Relaxed structures: SrPdSb

In SrPdSb, every Sr atom was replaced by Na, Ca or Ba. Each began in the structure of SrPdSb, and the atoms and the lattice relaxed within its symmetry.

SrPdSb (P63/mmc), relaxed in r2SCAN (our DFT code):
{"group": "P6_3/mmc", "cell": {"a": 4.538, "c": 9.21}, "sites": [["Pd", "2c", "1/3", "2/3", 0.25], ["Sb", "2d", "1/3", "2/3", 0.75], ["Sr", "2a", 0, 0, 0]]}

SrPdSb (P63/mmc), relaxed in r2SCAN+SOC (our DFT code):
{"group": "P6_3/mmc", "cell": {"a": 4.538, "c": 9.201}, "sites": [["Pd", "2c", "1/3", "2/3", 0.25], ["Sb", "2d", "1/3", "2/3", 0.75], ["Sr", "2a", 0, 0, 0]]}

SrPdSb (P63/mmc), relaxed in HSE06 (our DFT code):
{"group": "P6_3/mmc", "cell": {"a": 4.515, "c": 9.355}, "sites": [["Pd", "2c", "1/3", "2/3", 0.25], ["Sb", "2d", "1/3", "2/3", 0.75], ["Sr", "2a", 0, 0, 0]]}

NaPdSb (P63/mmc), unstable to distortion according to a learned potential, relaxed in PBEsol (VASP):
{"group": "P6_3/mmc", "cell": {"a": 4.746, "c": 5.953}, "sites": [["Na", "2a", 0, 0, 0], ["Pd", "2c", "1/3", "2/3", 0.25], ["Sb", "2d", "1/3", "2/3", 0.75]]}

NaPdSb (P63/mmc), unstable to distortion according to a learned potential, relaxed in r2SCAN+SOC (our DFT code):
{"group": "P6_3/mmc", "cell": {"a": 4.763, "c": 6.054}, "sites": [["Na", "2a", 0, 0, 0], ["Pd", "2c", "1/3", "2/3", 0.25], ["Sb", "2d", "1/3", "2/3", 0.75]]}

NaPdSb (P63/mmc), unstable to distortion according to a learned potential, relaxed in HSE06 (our DFT code):
{"group": "P6_3/mmc", "cell": {"a": 4.827, "c": 5.811}, "sites": [["Na", "2a", 0, 0, 0], ["Pd", "2c", "1/3", "2/3", 0.25], ["Sb", "2d", "1/3", "2/3", 0.75]]}

CaPdSb (P63/mmc), unstable to distortion according to a learned potential, relaxed in PBEsol (VASP):
{"group": "P6_3/mmc", "cell": {"a": 4.485, "c": 8.156}, "sites": [["Ca", "2a", 0, 0, 0], ["Pd", "2c", "1/3", "2/3", 0.25], ["Sb", "2d", "1/3", "2/3", 0.75]]}

CaPdSb (P63/mmc), unstable to distortion according to a learned potential, relaxed in r2SCAN+SOC (our DFT code):
{"group": "P6_3/mmc", "cell": {"a": 4.506, "c": 8.356}, "sites": [["Ca", "2a", 0, 0, 0], ["Pd", "2c", "1/3", "2/3", 0.25], ["Sb", "2d", "1/3", "2/3", 0.75]]}

CaPdSb (P63/mmc), unstable to distortion according to a learned potential, relaxed in HSE06 (our DFT code):
{"group": "P6_3/mmc", "cell": {"a": 4.46, "c": 8.767}, "sites": [["Ca", "2a", 0, 0, 0], ["Pd", "2c", "1/3", "2/3", 0.25], ["Sb", "2d", "1/3", "2/3", 0.75]]}

BaPdSb (P63/mmc), relaxed in PBEsol (VASP):
{"group": "P6_3/mmc", "cell": {"a": 4.551, "c": 9.704}, "sites": [["Ba", "2a", 0, 0, 0], ["Pd", "2c", "1/3", "2/3", 0.25], ["Sb", "2d", "1/3", "2/3", 0.75]]}

BaPdSb (P63/mmc), relaxed in r2SCAN+SOC (our DFT code):
{"group": "P6_3/mmc", "cell": {"a": 4.597, "c": 9.899}, "sites": [["Ba", "2a", 0, 0, 0], ["Pd", "2c", "1/3", "2/3", 0.25], ["Sb", "2d", "1/3", "2/3", 0.75]]}

BaPdSb (P63/mmc), relaxed in HSE06 (our DFT code):
{"group": "P6_3/mmc", "cell": {"a": 4.583, "c": 9.956}, "sites": [["Ba", "2a", 0, 0, 0], ["Pd", "2c", "1/3", "2/3", 0.25], ["Sb", "2d", "1/3", "2/3", 0.75]]}

CaPdSb (P63/mmc), held on the lattice of SrPdSb, relaxed in r2SCAN (our DFT code):
{"group": "P6_3/mmc", "cell": {"a": 4.538, "c": 9.21}, "sites": [["Ca", "2a", 0, 0, 0], ["Pd", "2c", "1/3", "2/3", 0.25], ["Sb", "2d", "1/3", "2/3", 0.75]]}

CaPdSb (P63/mmc), held on the lattice of SrPdSb, relaxed in PBEsol (VASP):
{"group": "P6_3/mmc", "cell": {"a": 4.508, "c": 9.023}, "sites": [["Ca", "2a", 0, 0, 0], ["Pd", "2c", "1/3", "2/3", 0.25], ["Sb", "2d", "1/3", "2/3", 0.75]]}

CaPdSb (P63/mmc), held on the lattice of SrPdSb, relaxed in r2SCAN+SOC (our DFT code):
{"group": "P6_3/mmc", "cell": {"a": 4.538, "c": 9.201}, "sites": [["Ca", "2a", 0, 0, 0], ["Pd", "2c", "1/3", "2/3", 0.25], ["Sb", "2d", "1/3", "2/3", 0.75]]}

CaPdSb (P63/mmc), held on the lattice of SrPdSb, relaxed in HSE06 (our DFT code):
{"group": "P6_3/mmc", "cell": {"a": 4.515, "c": 9.355}, "sites": [["Ca", "2a", 0, 0, 0], ["Pd", "2c", "1/3", "2/3", 0.25], ["Sb", "2d", "1/3", "2/3", 0.75]]}
